Computed properties of BaRuFeSe6 (P312)

BaRuFeSe6 was derived from SrRuFeO6 (P312) by replacing Sr by Ba, then replacing O by Se.

How was it computed?
Structure relaxed by PBEsol in our DFT code. Relaxed separately: r2SCAN (our DFT code).

Computing times, on virtual CPUs of a shared AMD EPYC server
Method | k-points | One run
PBEsol (our DFT code) | 6×6×5 | 2 min on 1 CPU
r2SCAN (our DFT code) | 6×6×5 | 1.9 min on 1 CPU
One run is the wall time to compute the 9-atom cell from scratch, at fixed geometry with those k-points, plus any analysis of its bands, orbitals and charges, which differs between methods.

The cell's proportions changed by 24% as it relaxed. A machine-learned potential finds that this structure, once disturbed, distorts and gains at least 57 meV per atom. The density of states is a broadened average over interpolated bands, and can be 20% or more from the value at the Fermi level itself. Bulk BaRuFeSe6 was computed with parallel spins. At its relaxed geometry under PBEsol, the lower of two antiparallel starts ends within 15 meV per magnetic atom, so the true order is left open.

What does the calculation predict?
Property | PBEsol | r2SCAN
Formation energy (eV/atom) | −0.511 | n/a
Spin moment per atom (μB) | 0.15 | 0.26
Volume per atom (Å³) | 24.69 | n/a
Density of states at E_F (states/eV per atom) | 0.56 | 0.43
Highest phonon at Γ (cm⁻¹) | 278 | n/a

It has no band gap in PBEsol, and the states at the Fermi level are mainly Se p and Fe d. rMS-RPBEl in the program VASP has no result, as it relaxes the crystal to another structure. The hybrid HISS in our DFT code has no result, as its electronic state failed the program's own checks.

What is known of its stability?
At 0 K, PBEsol finds it unstable, with imaginary vibration at the zone centre (down to 37i cm⁻¹).

Where are the atoms?
The crystal is trigonal (P312). Its primitive cell in extended XYZ format, in Å:
9
Lattice="6.6144 0 0 -3.3072 5.7283 0 0 0 5.8646" pbc="T T T"
Se -0.209 5.683 4.36
Se -1.51 2.706 4.36
Se 1.719 3.068 4.36
Se -1.719 3.068 1.504
Se 0.209 5.683 1.504
Se 1.51 2.706 1.504
Fe 0 3.819 2.932
Ba 0 0 0
Ru 3.307 1.909 2.932